Relaxed structures: BaCuBi

In BaCuBi, one Bi atom in 8 was replaced by Ge or Sn. All runs used one cell of 24 atoms, in which the atoms and the lattice relaxed.

BaCuBi (P63/mmc), relaxed in optPBE-vdW (VASP):
{"group": "P6_3/mmc", "cell": {"a": 4.798, "c": 9.528}, "sites": [["Ba", "2a", 0, 0, 0], ["Bi", "2c", "1/3", "2/3", 0.25], ["Cu", "2d", "1/3", "2/3", 0.75]]}

BaCuBi (P63/mmc), relaxed in r2SCAN+rVV10 (our DFT code):
{"group": "P6_3/mmc", "cell": {"a": 4.681, "c": 9.562}, "sites": [["Ba", "2a", 0, 0, 0], ["Bi", "2c", "1/3", "2/3", 0.25], ["Cu", "2d", "1/3", "2/3", 0.75]]}

BaCuBi (P63/mmc), relaxed in HSE06 (our DFT code):
{"group": "P6_3/mmc", "cell": {"a": 4.749, "c": 9.534}, "sites": [["Ba", "2a", 0, 0, 0], ["Bi", "2d", "1/3", "2/3", 0.75], ["Cu", "2c", "1/3", "2/3", 0.25]]}

BaCuBi (P63/mmc), relaxed in optB88-vdW (SIESTA):
{"group": "P6_3/mmc", "cell": {"a": 4.792, "c": 9.382}, "sites": [["Ba", "2a", 0, 0, 0], ["Bi", "2c", "1/3", "2/3", 0.25], ["Cu", "2d", "1/3", "2/3", 0.75]]}

Ge substituting for Bi in BaCuBi (P63/mmc), 1 in 8, relaxed in r2SCAN (our DFT code):
{"group": "P-6m2", "cell": {"a": 9.316, "c": 9.705}, "sites": [["Ba", "2h", "1/3", "2/3", 0.2521], ["Ba", "6n", 0.3269, 0.1634, 0.2564], ["Bi", "1e", "2/3", "1/3", 0], ["Bi", "3j", 0.1669, 0.3338, 0], ["Bi", "3k", 0.0031, 0.5015, 0.5], ["Cu", "1a", 0, 0, 0], ["Cu", "1f", "2/3", "1/3", 0.5], ["Cu", "3j", 0.5005, 0.001, 0], ["Cu", "3k", 0.1517, 0.3034, 0.5], ["Ge", "1b", 0, 0, 0.5]]}

Ge substituting for Bi in BaCuBi (P63/mmc), 1 in 8, relaxed in PBEsol (our DFT code):
{"group": "P-6m2", "cell": {"a": 9.217, "c": 9.519}, "sites": [["Ba", "2h", "1/3", "2/3", 0.2514], ["Ba", "6n", 0.3268, 0.1634, 0.2562], ["Bi", "1e", "2/3", "1/3", 0], ["Bi", "3j", 0.1669, 0.3338, 0], ["Bi", "3k", 0.0036, 0.5018, 0.5], ["Cu", "1a", 0, 0, 0], ["Cu", "1f", "2/3", "1/3", 0.5], ["Cu", "3j", 0.5005, 0.0009, 0], ["Cu", "3k", 0.1527, 0.3054, 0.5], ["Ge", "1b", 0, 0, 0.5]]}

Ge substituting for Bi in BaCuBi (P63/mmc), 1 in 8, relaxed in optPBE-vdW (VASP):
{"group": "P-6m2", "cell": {"a": 9.461, "c": 9.632}, "sites": [["Ba", "2h", "1/3", "2/3", 0.252], ["Ba", "6n", 0.3269, 0.1635, 0.2556], ["Bi", "1e", "2/3", "1/3", 0], ["Bi", "3j", 0.167, 0.3341, 0], ["Bi", "3k", 0.0033, 0.5016, 0.5], ["Cu", "1a", 0, 0, 0], ["Cu", "1f", "2/3", "1/3", 0.5], ["Cu", "3j", 0.5006, 0.0011, 0], ["Cu", "3k", 0.1513, 0.3026, 0.5], ["Ge", "1b", 0, 0, 0.5]]}

Ge substituting for Bi in BaCuBi (P63/mmc), 1 in 8, relaxed in r2SCAN+rVV10 (our DFT code):
{"group": "P-6m2", "cell": {"a": 9.272, "c": 9.608}, "sites": [["Ba", "2h", "1/3", "2/3", 0.2518], ["Ba", "6n", 0.3269, 0.1634, 0.2559], ["Bi", "1e", "2/3", "1/3", 0], ["Bi", "3j", 0.167, 0.3339, 0], ["Bi", "3k", 0.0031, 0.5016, 0.5], ["Cu", "1a", 0, 0, 0], ["Cu", "1f", "2/3", "1/3", 0.5], ["Cu", "3j", 0.5007, 0.0013, 0], ["Cu", "3k", 0.1521, 0.3043, 0.5], ["Ge", "1b", 0, 0, 0.5]]}

Ge substituting for Bi in BaCuBi (P63/mmc), 1 in 8, relaxed in HSE06 (our DFT code):
{"group": "P-6m2", "cell": {"a": 9.388, "c": 9.644}, "sites": [["Ba", "2h", "1/3", "2/3", 0.2504], ["Ba", "6n", 0.3272, 0.1636, 0.2537], ["Bi", "1e", "2/3", "1/3", 0], ["Bi", "3j", 0.167, 0.334, 0], ["Bi", "3k", 0.0029, 0.5014, 0.5], ["Cu", "1a", 0, 0, 0], ["Cu", "1f", "2/3", "1/3", 0.5], ["Cu", "3j", 0.5005, 0.001, 0], ["Cu", "3k", 0.1528, 0.3055, 0.5], ["Ge", "1b", 0, 0, 0.5]]}

Ge substituting for Bi in BaCuBi (P63/mmc), 1 in 8, relaxed in optB88-vdW (SIESTA):
{"group": "P-6m2", "cell": {"a": 9.461, "c": 9.47}, "sites": [["Ba", "2h", "1/3", "2/3", 0.2518], ["Ba", "6n", 0.3271, 0.1636, 0.2555], ["Bi", "1e", "2/3", "1/3", 0], ["Bi", "3j", 0.167, 0.3339, 0], ["Bi", "3k", 0.0037, 0.5018, 0.5], ["Cu", "1a", 0, 0, 0], ["Cu", "1f", "2/3", "1/3", 0.5], ["Cu", "3j", 0.5005, 0.001, 0], ["Cu", "3k", 0.1516, 0.3031, 0.5], ["Ge", "1b", 0, 0, 0.5]]}

Sn substituting for Bi in BaCuBi (P63/mmc), 1 in 8, relaxed in r2SCAN (our DFT code):
{"group": "P-6m2", "cell": {"a": 9.379, "c": 9.717}, "sites": [["Ba", "2h", "1/3", "2/3", 0.2514], ["Ba", "6n", 0.3308, 0.1654, 0.2523], ["Bi", "1e", "2/3", "1/3", 0], ["Bi", "3j", 0.167, 0.3341, 0], ["Bi", "3k", 0.0017, 0.5008, 0.5], ["Cu", "1a", 0, 0, 0], ["Cu", "1f", "2/3", "1/3", 0.5], ["Cu", "3j", 0.5001, 0.0002, 0], ["Cu", "3k", 0.1606, 0.3212, 0.5], ["Sn", "1b", 0, 0, 0.5]]}

Sn substituting for Bi in BaCuBi (P63/mmc), 1 in 8, relaxed in PBEsol (our DFT code):
{"group": "P-6m2", "cell": {"a": 9.278, "c": 9.529}, "sites": [["Ba", "2h", "1/3", "2/3", 0.2513], ["Ba", "6n", 0.3308, 0.1654, 0.2523], ["Bi", "1e", "2/3", "1/3", 0], ["Bi", "3j", 0.167, 0.334, 0], ["Bi", "3k", 0.0018, 0.5009, 0.5], ["Cu", "1a", 0, 0, 0], ["Cu", "1f", "2/3", "1/3", 0.5], ["Cu", "3j", 0.5001, 0.0002, 0], ["Cu", "3k", 0.1612, 0.3224, 0.5], ["Sn", "1b", 0, 0, 0.5]]}

Sn substituting for Bi in BaCuBi (P63/mmc), 1 in 8, relaxed in optPBE-vdW (VASP):
{"group": "P-6m2", "cell": {"a": 9.52, "c": 9.645}, "sites": [["Ba", "2h", "1/3", "2/3", 0.2518], ["Ba", "6n", 0.3306, 0.1653, 0.2524], ["Bi", "1e", "2/3", "1/3", 0], ["Bi", "3j", 0.1671, 0.3342, 0], ["Bi", "3k", 0.0018, 0.5009, 0.5], ["Cu", "1a", 0, 0, 0], ["Cu", "1f", "2/3", "1/3", 0.5], ["Cu", "3j", 0.5001, 0.0002, 0], ["Cu", "3k", 0.1601, 0.3202, 0.5], ["Sn", "1b", 0, 0, 0.5]]}

Sn substituting for Bi in BaCuBi (P63/mmc), 1 in 8, relaxed in r2SCAN+rVV10 (our DFT code):
{"group": "P-6m2", "cell": {"a": 9.332, "c": 9.623}, "sites": [["Ba", "2h", "1/3", "2/3", 0.2514], ["Ba", "6n", 0.3309, 0.1655, 0.2521], ["Bi", "1e", "2/3", "1/3", 0], ["Bi", "3j", 0.167, 0.3341, 0], ["Bi", "3k", 0.0017, 0.5008, 0.5], ["Cu", "1a", 0, 0, 0], ["Cu", "1f", "2/3", "1/3", 0.5], ["Cu", "3j", 0.5001, 0.0002, 0], ["Cu", "3k", 0.1609, 0.3218, 0.5], ["Sn", "1b", 0, 0, 0.5]]}

Sn substituting for Bi in BaCuBi (P63/mmc), 1 in 8, relaxed in HSE06 (our DFT code):
{"group": "P-6m2", "cell": {"a": 9.447, "c": 9.668}, "sites": [["Ba", "2h", "1/3", "2/3", 0.2499], ["Ba", "6n", 0.3308, 0.1654, 0.2501], ["Bi", "1e", "2/3", "1/3", 0], ["Bi", "3j", 0.1671, 0.3342, 0], ["Bi", "3k", 0.0014, 0.5007, 0.5], ["Cu", "1a", 0, 0, 0], ["Cu", "1f", "2/3", "1/3", 0.5], ["Cu", "3j", 0.5001, 0.0002, 0], ["Cu", "3k", 0.1613, 0.3226, 0.5], ["Sn", "1b", 0, 0, 0.5]]}

Sn substituting for Bi in BaCuBi (P63/mmc), 1 in 8, relaxed in optB88-vdW (SIESTA):
{"group": "P-6m2", "cell": {"a": 9.523, "c": 9.479}, "sites": [["Ba", "2h", "1/3", "2/3", 0.2517], ["Ba", "6n", 0.3308, 0.1654, 0.2525], ["Bi", "1e", "2/3", "1/3", 0], ["Bi", "3j", 0.167, 0.334, 0], ["Bi", "3k", 0.0019, 0.501, 0.5], ["Cu", "1a", 0, 0, 0], ["Cu", "1f", "2/3", "1/3", 0.5], ["Cu", "3j", 0.5001, 0.0001, 0], ["Cu", "3k", 0.1602, 0.3205, 0.5], ["Sn", "1b", 0, 0, 0.5]]}
